Relaxed structures: ZnGeN2

In ZnGeN2, every Ge atom was replaced by Si or Sn. Each began in the structure of ZnGeN2, and the atoms and the lattice relaxed within its symmetry.

ZnGeN2 (R-3m), relaxed in PBE+D3 (VASP):
{"group": "R-3m", "cell": {"a": 2.968, "c": 15.183}, "sites": [["Ge", "3b", 0, 0, 0.5], ["N", "6c", 0, 0, 0.2397], ["Zn", "3a", 0, 0, 0]]}

ZnGeN2 (R-3m), relaxed in TPSS (VASP):
{"group": "R-3m", "cell": {"a": 2.972, "c": 15.185}, "sites": [["Ge", "3b", 0, 0, 0.5], ["N", "6c", 0, 0, 0.2395], ["Zn", "3a", 0, 0, 0]]}

ZnGeN2 (R-3m), relaxed in vdW-DF2 (SIESTA):
{"group": "R-3m", "cell": {"a": 3.093, "c": 15.692}, "sites": [["Ge", "3b", 0, 0, 0.5], ["N", "6c", 0, 0, 0.2406], ["Zn", "3a", 0, 0, 0]]}

ZnSiN2 (R-3m), relaxed in PBE+D3 (VASP):
{"group": "R-3m", "cell": {"a": 2.823, "c": 14.975}, "sites": [["N", "6c", 0, 0, 0.2341], ["Si", "3b", 0, 0, 0.5], ["Zn", "3a", 0, 0, 0]]}

ZnSiN2 (R-3m), relaxed in TPSS (VASP):
{"group": "R-3m", "cell": {"a": 2.829, "c": 15.032}, "sites": [["N", "6c", 0, 0, 0.2337], ["Si", "3b", 0, 0, 0.5], ["Zn", "3a", 0, 0, 0]]}

ZnSiN2 (R-3m), relaxed in vdW-DF2 (SIESTA):
{"group": "R-3m", "cell": {"a": 2.912, "c": 15.454}, "sites": [["N", "6c", 0, 0, 0.2334], ["Si", "3b", 0, 0, 0.5], ["Zn", "3a", 0, 0, 0]]}

ZnSnN2 (R-3m), unstable to distortion according to a learned potential, relaxed in PBEsol (GPAW):
{"group": "R-3m", "cell": {"a": 3.16, "c": 15.388}, "sites": [["N", "6c", 0, 0, 0.2471], ["Sn", "3b", 0, 0, 0.5], ["Zn", "3a", 0, 0, 0]]}

ZnSnN2 (R-3m), unstable to distortion according to a learned potential, relaxed in TPSS (VASP):
{"group": "R-3m", "cell": {"a": 3.192, "c": 15.55}, "sites": [["N", "6c", 0, 0, 0.2471], ["Sn", "3b", 0, 0, 0.5], ["Zn", "3a", 0, 0, 0]]}

ZnSiN2 (R-3m), held on the lattice of ZnGeN2, relaxed in PBEsol (GPAW):
{"group": "R-3m", "cell": {"a": 2.955, "c": 15.046}, "sites": [["N", "6c", 0, 0, 0.234], ["Si", "3b", 0, 0, 0.5], ["Zn", "3a", 0, 0, 0]]}

ZnSiN2 (R-3m), held on the lattice of ZnGeN2, relaxed in TPSS (VASP):
{"group": "R-3m", "cell": {"a": 2.972, "c": 15.185}, "sites": [["N", "6c", 0, 0, 0.2328], ["Si", "3b", 0, 0, 0.5], ["Zn", "3a", 0, 0, 0]]}
